Relaxed structures: TiWO5

In TiWO5, a fraction x of the Ti atoms was replaced by V. Every composition used one cell of 14 atoms with 2 of these sites, and the atoms and the lattice relaxed.

TiWO5 (Pmm2), unstable to distortion according to a learned potential, relaxed in PBE (Quantum ESPRESSO):
{"group": "Pmm2", "cell": {"a": 3.759, "b": 7.414, "c": 6.136}, "sites": [["O", "1a", 0, 0, 0.1104], ["O", "1b", 0, 0.5, 0.9119], ["O", "1c", 0.5, 0, 0.4408], ["O", "1d", 0.5, 0.5, 0.5657], ["O", "2g", 0, 0.1719, 0.7145], ["O", "2g", 0, 0.3063, 0.3115], ["O", "2h", 0.5, 0.2545, 0.0094], ["Ti", "1a", 0, 0, 0.4681], ["Ti", "1b", 0, 0.5, 0.5078], ["W", "2g", 0, 0.2493, 0.9993]]}
